Computed properties of MgZn4S3O2 (Imm2)

This crystal was derived from MgZn4O5 (Imm2; itself made from ZnO by substitution) by replacing 60% of the O by S in an ordered pattern.

Method
The DFT code relaxed the cell in r2SCAN, with the DFT code's soft PAW datasets, plane waves to 500 eV, Gaussian smearing of 0.02 eV. That geometry also served for the hybrid HSE03. A copy was also relaxed with PBEsol.

Computing times, on virtual CPUs of a shared Intel Xeon (Granite Rapids) server
Method | k-points | One run
r2SCAN | 8×8×8 | 2.9 min on 4 CPUs
PBEsol | 8×8×8 | 2.9 min on 2 CPUs
r2SCAN+D3(BJ)-ATM | 8×8×8 | 5.1 min on 2 CPUs
HSE03 | 4×4×4 | 11 min on 1 CPU
One run is the wall time to compute the 10-atom cell from scratch, at fixed geometry with those k-points, plus any analysis of its bands, orbitals and charges, which differs between methods.

The formation energy's elemental references include the S8 molecule.

Structure
The crystal is orthorhombic (Imm2). Its primitive cell in JSON:
{"lattice_angstrom": [[-3.6091, 0.0, 0.0], [0.0, 0.0, -4.9713], [1.8046, -9.0856, -2.4856]], "species": ["S", "S", "S", "O", "O", "Mg", "Zn", "Zn", "Zn", "Zn"], "fractional": [[0.8008, 0.9516, 0.6016], [0.0, 0.7694, 0.0], [0.1992, 0.5531, 0.3984], [0.404, 0.3468, 0.8079], [0.596, 0.1548, 0.1921], [0.5, 0.4438, 0.0], [0.3139, 0.6556, 0.6277], [0.8982, 0.1476, 0.7964], [0.1018, 0.9439, 0.2036], [0.6861, 0.2833, 0.3723]]}

Properties
Property | r2SCAN | HSE03 | PBEsol
Band gap (eV) | 1.34 | 1.84 | 0.78
Formation energy (eV/atom) | −1.354 | n/a | −1.188
Volume per atom (Å³) | 16.30 | n/a | 16.13
Mean static permittivity | 9.4 | n/a | n/a

In r2SCAN the gap is direct; the valence edge is mainly S p; the conduction edge is mainly Zn s and S s.

Stability
At 0 K, r2SCAN finds no imaginary vibration at the zone centre. Its r2SCAN energy of mixing from MgZn4O5 and MgZn4S5 in the Imm2 structure is +68 meV/atom.